Relaxed structures: FeCoNi4S8

One point defect at a time was put into FeCoNi4S8: S vacancy (next to 1 Fe and 3 Ni); S vacancy (next to 1 Co and 3 Ni). The perfect cell has 28 atoms. Its lattice was held, and the atoms relaxed.

FeCoNi4S8 (I-4m2), relaxed in r2SCAN:
{"group": "I-4m2", "cell": {"a": 6.597, "c": 9.329}, "sites": [["Co", "2a", 0, 0, 0], ["Fe", "2d", 0, 0.5, 0.75], ["Ni", "8i", 0, 0.2504, 0.3748], ["S", "8i", 0, 0.2399, 0.6203], ["S", "8i", 0, 0.262, 0.1306]]}

FeCoNi4S8 (I-4m2), relaxed in PBEsol:
{"group": "I-4m2", "cell": {"a": 6.532, "c": 9.237}, "sites": [["Co", "2a", 0, 0, 0], ["Fe", "2d", 0, 0.5, 0.75], ["Ni", "8i", 0, 0.25, 0.375], ["S", "8i", 0, 0.2397, 0.62], ["S", "8i", 0, 0.2623, 0.1309]]}

FeCoNi4S8 (I-4m2), relaxed in r2SCAN+rVV10:
{"group": "I-4m2", "cell": {"a": 6.575, "c": 9.298}, "sites": [["Co", "2a", 0, 0, 0], ["Fe", "2d", 0, 0.5, 0.75], ["Ni", "8i", 0, 0.2503, 0.3748], ["S", "8i", 0, 0.2399, 0.6204], ["S", "8i", 0, 0.2619, 0.1306]]}

A neutral S vacancy (next to 1 Fe and 3 Ni) in FeCoNi4S8 (I-4m2), 28-atom cell, spin-polarized, relaxed in r2SCAN (doubtful):
27
Lattice="0 -4.6646 -4.6646 0 -4.6646 4.6646 -9.3293 0 0" pbc="T T T"
Ni -5.822 -3.498 -3.471
S -3.485 -5.95 -1.234
Ni -1.173 -5.851 -1.172
Ni -8.129 -3.487 -1.178
S -5.888 -3.461 -1.204
Ni -5.822 -1.194 -1.167
S -8.191 -5.78 -1.106
S -1.087 -3.58 -1.084
Co -4.663 -4.663 -0.002
Co -0.004 -0.003 0.003
S -3.635 -8.224 1.042
S -5.773 -1.039 1.039
S -1.088 -5.754 1.09
S -8.191 -3.558 1.116
S -8.052 -8.087 1.192
S -5.904 -5.91 1.245
Ni -8.167 -5.822 1.157
Ni -1.173 -3.493 1.186
Ni -3.519 -1.151 1.151
S -1.249 -1.233 1.233
S -3.485 -3.43 1.285
Fe -2.351 -6.996 2.331
Fe -6.88 -2.394 2.394
S -8.052 -5.857 3.422
S -1.23 -3.44 3.44
Ni -3.515 -3.511 3.511
S -3.635 -5.707 3.56

A neutral S vacancy (next to 1 Fe and 3 Ni) in FeCoNi4S8 (I-4m2), 28-atom cell, spin-polarized, relaxed in PBEsol:
27
Lattice="0 -4.6187 -4.6187 0 -4.6187 4.6187 -9.2375 0 0" pbc="T T T"
Ni -5.725 -3.477 -3.411
Fe -2.32 -2.31 -2.309
S -3.452 -5.891 -1.2
Ni -1.179 -5.78 -1.156
Ni -8.071 -3.434 -1.185
S -5.806 -3.445 -1.173
S -8.152 -5.691 -1.102
S -1.127 -3.505 -1.114
Ni -5.725 -1.208 -1.142
Co -4.619 -4.633 0.014
S -5.705 -1.047 1.047
S -3.533 -8.116 1.094
Ni -8.119 -5.766 1.148
S -1.137 -5.731 1.112
S -8.152 -3.517 1.072
Ni -3.455 -1.137 1.137
S -7.967 -8.009 1.163
S -5.835 -5.854 1.235
Ni -1.179 -3.463 1.161
S -1.213 -1.2 1.2
S -3.452 -3.419 1.272
Fe -6.941 -2.277 2.277
S -7.967 -5.782 3.391
S -1.193 -3.424 3.424
S -3.533 -5.713 3.497
Ni -3.439 -3.514 3.514
Co -9.219 -4.617 4.617

A neutral S vacancy (next to 1 Fe and 3 Ni) in FeCoNi4S8 (I-4m2), 28-atom cell, spin-polarized, relaxed in r2SCAN+rVV10 (doubtful):
27
Lattice="0 -4.6491 -4.6491 0 -4.6491 4.6491 -9.2981 0 0" pbc="T T T"
Ni -5.805 -3.488 -3.479
S -3.476 -5.923 -1.231
Ni -1.17 -5.832 -1.169
Ni -8.098 -3.474 -1.175
S -5.865 -3.437 -1.212
Ni -5.805 -1.17 -1.162
S -8.152 -5.77 -1.108
S -1.078 -3.568 -1.081
Co -4.652 -4.639 -0.01
S -3.623 -8.195 1.039
S -5.756 -1.049 1.049
Ni -8.14 -5.799 1.15
S -1.086 -5.733 1.084
S -8.152 -3.541 1.121
Ni -3.511 -1.145 1.145
S -8.031 -8.059 1.184
S -5.882 -5.884 1.235
Ni -1.17 -3.48 1.183
S -1.252 -1.228 1.228
S -3.476 -3.418 1.274
Fe -2.343 -6.973 2.324
Fe -6.799 -2.444 2.444
S -8.031 -5.833 3.41
S -1.243 -3.43 3.43
S -3.623 -5.688 3.546
Ni -3.53 -3.496 3.496
Co -0.014 -4.648 4.648

A neutral S vacancy (next to 1 Co and 3 Ni) in FeCoNi4S8 (I-4m2), 28-atom cell, relaxed in r2SCAN:
27
Lattice="0 -4.6646 -4.6646 0 -4.6646 4.6646 -9.3293 0 0" pbc="T T T"
S -3.611 -3.559 -3.503
S -8.077 -3.44 -3.424
S -3.435 -5.911 -1.21
Ni -1.158 -5.833 -1.171
Ni -8.238 -3.455 -1.21
S -8.077 -1.24 -1.224
S -8.172 -5.713 -1.135
S -1.179 -3.528 -1.137
S -3.611 -1.161 -1.105
Co -9.318 -0.002 0.002
Co -4.523 -4.828 0.163
S -8.172 -3.53 1.049
Ni -5.868 -8.15 1.081
S -1.121 -5.784 1.119
S -5.784 -1.086 1.086
Ni -8.162 -5.838 1.174
S -3.435 -3.455 1.247
Ni -1.158 -3.493 1.169
Ni -3.479 -1.173 1.173
S -1.211 -1.217 1.217
S -5.886 -5.945 1.281
Fe -2.357 -6.996 2.331
Fe -7 -2.308 2.308
Ni -5.868 -5.745 3.486
S -5.802 -3.478 3.478
Ni -3.49 -3.52 3.52
S -1.195 -3.453 3.453

A neutral S vacancy (next to 1 Co and 3 Ni) in FeCoNi4S8 (I-4m2), 28-atom cell, relaxed in PBEsol:
27
Lattice="0 -4.6187 -4.6187 0 -4.6187 4.6187 -9.2375 0 0" pbc="T T T"
S -3.576 -3.526 -3.465
S -8 -3.41 -3.394
S -3.401 -5.854 -1.203
Ni -1.142 -5.773 -1.157
Ni -8.149 -3.417 -1.201
S -8 -1.225 -1.209
S -8.091 -5.66 -1.122
S -1.154 -3.496 -1.123
S -3.576 -1.154 -1.093
Co -9.229 -0.001 0.001
Co -4.493 -4.766 0.147
S -8.091 -3.497 1.041
Ni -5.813 -8.068 1.072
S -1.109 -5.729 1.11
S -5.721 -1.077 1.077
Ni -8.089 -5.781 1.162
Ni -1.142 -3.461 1.154
S -3.401 -3.415 1.235
Ni -3.436 -1.159 1.159
S -1.196 -1.207 1.207
S -5.834 -5.881 1.263
Fe -2.332 -6.927 2.309
Fe -6.928 -2.286 2.286
Ni -5.813 -5.69 3.449
S -1.194 -3.415 3.415
S -5.741 -3.455 3.455
Ni -3.461 -3.492 3.492

A neutral S vacancy (next to 1 Co and 3 Ni) in FeCoNi4S8 (I-4m2), 28-atom cell, relaxed in r2SCAN+rVV10:
27
Lattice="0 -4.6491 -4.6491 0 -4.6491 4.6491 -9.2981 0 0" pbc="T T T"
S -3.597 -3.545 -3.491
S -8.05 -3.431 -3.413
Fe -2.346 -2.325 -2.324
S -3.429 -5.887 -1.208
Ni -1.154 -5.813 -1.166
Ni -8.197 -3.445 -1.204
S -8.05 -1.236 -1.218
S -8.144 -5.697 -1.13
S -1.168 -3.517 -1.132
S -3.597 -1.158 -1.104
Co -9.285 -0.002 0.002
Co -4.529 -4.792 0.143
S -8.144 -3.519 1.047
Ni -5.846 -8.123 1.09
S -1.119 -5.765 1.116
S -5.765 -1.085 1.085
Ni -8.137 -5.819 1.17
Ni -1.154 -3.483 1.164
S -3.429 -3.441 1.238
Ni -3.467 -1.167 1.167
S -1.206 -1.213 1.213
S -5.868 -5.92 1.271
Fe -6.975 -2.304 2.304
S -1.193 -3.442 3.442
Ni -5.846 -5.739 3.473
S -5.781 -3.473 3.473
Ni -3.48 -3.508 3.508
